Relaxed structures: Nb2Co2GaSb

Films of Nb2Co2GaSb with (110) faces were cut to different thicknesses. Each has the bulk's composition, and bare surfaces. Indices refer to the conventional cell of the ordered crystal (I-42d). The in-plane lattice was held at the bulk's, and all atoms relaxed.

Nb2Co2GaSb (I-42d), relaxed in r2SCAN+rVV10:
{"group": "I-42d", "cell": {"a": 5.801, "c": 11.569}, "sites": [["Co", "8d", 0.2483, 0.75, 0.125], ["Ga", "4a", 0, 0, 0], ["Nb", "8c", 0, 0, 0.2429], ["Sb", "4b", 0, 0, 0.5]]}

The (110) surface of Nb2Co2GaSb (I-42d), 4.1 Å film, relaxed in r2SCAN:
12
Lattice="7.1112 -0.0001 0 -2.3529 6.7107 0 0 0 15.0596" pbc="T T F"
Sb 3.522 0.059 6.14
Ga -1.125 3.29 6.594
Co 1.171 4.219 6.6
Co 5.941 0.814 6.716
Nb 1.155 1.676 6.662
Nb 3.598 5.041 6.729
Co 2.385 0.815 8.344
Nb 0.043 5.041 8.331
Nb 4.71 1.676 8.397
Ga 2.43 3.29 8.465
Co 4.727 4.219 8.46
Sb 7.078 0.059 8.92

The (110) surface of Nb2Co2GaSb (I-42d), 4.1 Å film, relaxed in PBEsol:
12
Lattice="7.0714 0.0001 0 -2.3395 6.6732 0 0 0 15.0596" pbc="T T F"
Sb 3.502 0.066 6.144
Ga -1.126 3.272 6.592
Co 1.174 4.187 6.578
Co 5.917 0.805 6.709
Nb 1.148 1.666 6.665
Nb 3.566 5.019 6.749
Nb 0.031 5.019 8.311
Co 2.381 0.805 8.35
Nb 4.684 1.666 8.395
Ga 2.41 3.272 8.468
Co 4.71 4.187 8.481
Sb 7.038 0.066 8.916

The (110) surface of Nb2Co2GaSb (I-42d), 4.1 Å film, relaxed in r2SCAN+rVV10:
12
Lattice="7.0913 0.0002 0 -2.346 6.692 0 0 0 15.0596" pbc="T T F"
Sb 3.513 0.061 6.14
Ga -1.127 3.282 6.592
Co 1.167 4.207 6.594
Co 5.925 0.812 6.713
Nb 1.153 1.671 6.66
Nb 3.59 5.025 6.727
Co 2.38 0.812 8.346
Nb 0.044 5.024 8.332
Nb 4.699 1.671 8.4
Ga 2.419 3.282 8.468
Co 4.713 4.207 8.466
Sb 7.059 0.061 8.919

The (110) surface of Nb2Co2GaSb (I-42d), 6.1 Å film, relaxed in r2SCAN:
18
Lattice="7.1112 -0.0001 0 -2.3529 6.7107 0 0 0 17.1047" pbc="T T F"
Sb 3.505 0.052 6.258
Co 5.936 0.833 6.63
Nb 1.191 1.766 6.57
Ga -1.081 3.282 6.647
Co 1.232 4.185 6.629
Nb 3.514 4.982 6.602
Co 2.339 0.895 8.554
Nb 4.698 1.711 8.552
Ga 2.392 3.346 8.552
Co 4.687 4.207 8.551
Nb 0.069 4.993 8.552
Sb -2.323 6.689 8.552
Co 5.936 0.833 10.474
Nb 1.219 1.746 10.503
Co 1.217 4.163 10.476
Nb 3.486 5.002 10.535
Ga 1.303 6.644 10.457
Sb 5.869 3.386 10.847

The (110) surface of Nb2Co2GaSb (I-42d), 6.1 Å film, relaxed in PBEsol:
18
Lattice="7.0714 0.0001 0 -2.3395 6.6732 0 0 0 17.1047" pbc="T T F"
Sb 3.48 0.057 6.268
Co 5.906 0.827 6.63
Nb 1.183 1.752 6.582
Co 1.219 4.166 6.629
Nb 3.49 4.962 6.618
Ga -1.081 3.268 6.653
Co 2.336 0.886 8.548
Nb 4.682 1.694 8.552
Ga 2.382 3.325 8.552
Co 4.669 4.175 8.556
Nb 0.073 4.963 8.552
Sb -2.304 6.648 8.552
Co 5.905 0.826 10.474
Nb 1.204 1.738 10.487
Co 1.204 4.144 10.475
Nb 3.47 4.978 10.523
Ga 1.29 6.612 10.452
Sb 5.83 3.37 10.837

The (110) surface of Nb2Co2GaSb (I-42d), 6.1 Å film, relaxed in r2SCAN+rVV10:
18
Lattice="7.0913 0.0002 0 -2.346 6.692 0 0 0 17.1047" pbc="T T F"
Sb 3.495 0.052 6.262
Co 5.92 0.831 6.629
Nb 1.189 1.759 6.569
Ga -1.08 3.275 6.648
Co 1.228 4.174 6.629
Nb 3.509 4.966 6.6
Co 2.333 0.892 8.552
Nb 4.685 1.707 8.552
Ga 2.384 3.338 8.552
Co 4.675 4.195 8.553
Nb 0.068 4.98 8.552
Sb -2.318 6.672 8.552
Co 5.92 0.83 10.476
Nb 1.22 1.738 10.505
Co 1.212 4.152 10.476
Nb 3.479 4.988 10.536
Ga 1.297 6.628 10.457
Sb 5.852 3.377 10.843

The (110) surface of Nb2Co2GaSb (I-42d), 8.2 Å film, relaxed in r2SCAN:
24
Lattice="7.1112 -0.0001 0 -2.3529 6.7107 0 0 0 19.1499" pbc="T T F"
Sb 3.495 0.038 6.185
Nb 1.203 1.751 6.589
Nb 3.517 4.979 6.596
Co 5.921 0.814 6.65
Ga -1.046 3.273 6.664
Co 1.249 4.185 6.658
Co 2.354 0.871 8.5
Nb 4.64 1.671 8.476
Co 4.706 4.199 8.494
Nb 0.103 5.064 8.514
Ga 2.381 3.362 8.614
Sb 4.759 6.7 8.615
Ga 3.558 0.007 10.536
Sb 5.935 3.344 10.535
Nb 1.279 1.709 10.636
Co 5.882 0.844 10.655
Co 1.177 4.226 10.65
Nb 3.464 5.026 10.674
Co 2.426 0.83 12.492
Co 4.744 4.17 12.5
Ga -2.223 6.629 12.486
Nb 4.693 1.624 12.554
Nb 0.027 5.107 12.561
Sb 2.319 3.393 12.965

The (110) surface of Nb2Co2GaSb (I-42d), 8.2 Å film, relaxed in PBEsol:
24
Lattice="7.0714 0.0001 0 -2.3395 6.6732 0 0 0 19.1499" pbc="T T F"
Sb 3.476 0.04 6.209
Nb 1.193 1.736 6.603
Nb 3.501 4.958 6.61
Co 5.894 0.806 6.658
Ga -1.046 3.257 6.674
Co 1.241 4.162 6.664
Co 2.343 0.865 8.506
Nb 4.619 1.662 8.485
Co 4.68 4.177 8.503
Nb 0.097 5.035 8.517
Ga 2.366 3.342 8.62
Sb 4.734 6.663 8.625
Ga 3.536 0.006 10.53
Sb 5.904 3.327 10.525
Co 5.849 0.84 10.647
Nb 1.266 1.699 10.633
Co 1.173 4.201 10.644
Nb 3.449 4.999 10.665
Co 2.411 0.825 12.486
Nb 4.67 1.621 12.54
Co 4.724 4.143 12.492
Nb 0.023 5.072 12.547
Ga -2.216 6.594 12.476
Sb 2.306 3.376 12.941

The (110) surface of Nb2Co2GaSb (I-42d), 8.2 Å film, relaxed in r2SCAN+rVV10:
24
Lattice="7.0913 0.0002 0 -2.346 6.692 0 0 0 19.1499" pbc="T T F"
Sb 3.485 0.038 6.191
Nb 1.201 1.745 6.591
Nb 3.511 4.963 6.597
Co 5.906 0.812 6.65
Ga -1.046 3.266 6.667
Co 1.245 4.174 6.659
Co 2.347 0.868 8.503
Nb 4.628 1.667 8.48
Co 4.693 4.188 8.499
Nb 0.102 5.05 8.517
Ga 2.374 3.354 8.616
Sb 4.744 6.682 8.617
Ga 3.547 0.008 10.534
Sb 5.917 3.336 10.533
Nb 1.275 1.704 10.633
Co 1.174 4.214 10.647
Co 5.866 0.842 10.651
Nb 3.455 5.013 10.67
Co 2.418 0.828 12.491
Co 4.733 4.158 12.5
Ga -2.219 6.612 12.483
Nb 4.684 1.617 12.553
Nb 0.028 5.091 12.559
Sb 2.312 3.384 12.958
